Na5CuO2Te (P4/mmm)

The starting structure is a calculated one, made by putting other elements into a structure from the Materials Project or the Crystallography Open Database and relaxing it with the learned potential PET-OMat.

How was it computed?
VASP relaxed the cell in HSE06, with PBE PAW potentials (O, Na_pv, Cu, Te_GW), a 520 eV cutoff, Gaussian smearing of 0.02 eV, 25% exact exchange screened at 0.2 1/Å, and energies, forces and stresses corrected to twice the k-points along each axis by r2SCAN's change. A copy was also relaxed with r2SCAN (VASP).

Computing times, on virtual CPUs of a shared AMD EPYC server
Method | k-points | One run
HSE06 (VASP) | 3×3×2 | not given
r2SCAN (VASP) | 5×5×3 | not given
SCAN (GPAW) | 5×5×3 | 2.4 min on 4 CPUs
mTASK (VASP) | 5×5×3 | not given
DD-r2SCANH (VASP) | 3×3×2 | not given
HSE06+BSE (VASP) | 6×6×3 | not given
One run is the wall time to compute the 9-atom cell from scratch, at fixed geometry with those k-points, plus any analysis of its bands, orbitals and charges, which differs between methods. One run of DD-r2SCANH (VASP) leaves out the run for its permittivity. Semilocal runs correct the energies, forces and stresses of HSE06 (VASP) for a coarse k-mesh, and a single run's time leaves them out. The time of a method with +BSE in its name includes its semilocal bands and screening, but not the run whose gap it borrows.

Spin-orbit coupling is left out of the properties listed below, though the crystal holds Te. The HSE06 k-mesh is coarse, which can put its gap about 0.05 eV off. A review of the runs doubts the band gap from r2SCAN (VASP), as the cell may not be fully relaxed.

What does the calculation predict?
Band gap (eV): HSE06 gives 2.70, r2SCAN gives 1.87
Formation energy (eV/atom): HSE06 gives −1.145, r2SCAN gives −1.249
Volume per atom (Å³): HSE06 gives 20.77, r2SCAN gives 20.34

In HSE06 the gap is indirect; the conduction edge is mainly Cu d and Na s. The hybrid DD-r2SCANH in the program VASP disagrees on the band gap, giving 3.65 eV. mTASK in the program VASP disagrees on the band gap, giving 3.41 eV. mBJ in the program VASP has no result, as it failed a test of convergence. Excitons were added by the Bethe-Salpeter equation (HSE06+BSE, in VASP), on r2SCAN bands moved rigidly to the gap of HSE06. In tests, such excitons' binding energies lay 10 to 90% above those of published calculations. The ions are held still. In a polar crystal their screening weakens the real binding, at times severalfold if it is well under 1 eV. In HSE06+BSE, the lowest direct exciton's binding energy is 1.67 eV. The binding energy counts from the smallest direct gap, and that exciton is dark or weak.

What is known of its stability?
At 0 K, PBEsol in the program GPAW finds no imaginary vibration at the zone centre.

Where are the atoms?
data_Na5CuO2Te
_symmetry_space_group_name_H-M 'P4/mmm'
_symmetry_Int_Tables_number 123
_cell_length_a 4.708
_cell_length_b 4.708
_cell_length_c 8.432
_cell_angle_alpha 90
_cell_angle_beta 90
_cell_angle_gamma 90
loop_
_atom_site_label
_atom_site_fract_x
_atom_site_fract_y
_atom_site_fract_z
O1 0 0 0.2868
Na1 0 0 0
Na2 0 0.5 0.2549
Cu1 0 0 0.5
Te1 0.5 0.5 0